Relaxed structures: CaS

In CaS, a fraction x of the Ca atoms was replaced by Pb. Every composition used one cell of 8 atoms with 4 of these sites, and the atoms and the lattice relaxed.

CaS (Fm-3m), relaxed in rev-vdW-DF2 (CP2K):
{"group": "Fm-3m", "cell": {"a": 5.682}, "sites": [["Ca", "4a", 0, 0, 0], ["S", "4b", 0, 0, 0.5]]}

Ca3PbS4 (Pm-3m), relaxed in PBEsol (VASP):
{"group": "Pm-3m", "cell": {"a": 5.717}, "sites": [["Ca", "3c", 0, 0.5, 0.5], ["Pb", "1a", 0, 0, 0], ["S", "1b", 0.5, 0.5, 0.5], ["S", "3d", 0, 0, 0.5]]}

Ca3PbS4 (Pm-3m), relaxed in rev-vdW-DF2 (CP2K):
{"group": "Pm-3m", "cell": {"a": 5.788}, "sites": [["Ca", "3c", 0, 0.5, 0.5], ["Pb", "1a", 0, 0, 0], ["S", "1b", 0.5, 0.5, 0.5], ["S", "3d", 0, 0, 0.5]]}

CaPbS2 (P4/mmm), relaxed in PBEsol (VASP):
{"group": "P4/mmm", "cell": {"a": 4.093, "c": 5.783}, "sites": [["Ca", "1d", 0.5, 0.5, 0.5], ["Pb", "1a", 0, 0, 0], ["S", "1b", 0, 0, 0.5], ["S", "1c", 0.5, 0.5, 0]]}

CaPbS2 (P4/mmm), relaxed in rev-vdW-DF2 (CP2K):
{"group": "P4/mmm", "cell": {"a": 4.16, "c": 5.879}, "sites": [["Ca", "1d", 0.5, 0.5, 0.5], ["Pb", "1a", 0, 0, 0], ["S", "1b", 0, 0, 0.5], ["S", "1c", 0.5, 0.5, 0]]}

CaPb3S4 (Pm-3m), relaxed in PBEsol (VASP):
{"group": "Pm-3m", "cell": {"a": 5.848}, "sites": [["Ca", "1b", 0.5, 0.5, 0.5], ["Pb", "3d", 0, 0, 0.5], ["S", "1a", 0, 0, 0], ["S", "3c", 0, 0.5, 0.5]]}

CaPb3S4 (Pm-3m), relaxed in rev-vdW-DF2 (CP2K):
{"group": "Pm-3m", "cell": {"a": 5.966}, "sites": [["Ca", "1b", 0.5, 0.5, 0.5], ["Pb", "3d", 0, 0, 0.5], ["S", "1a", 0, 0, 0], ["S", "3c", 0, 0.5, 0.5]]}
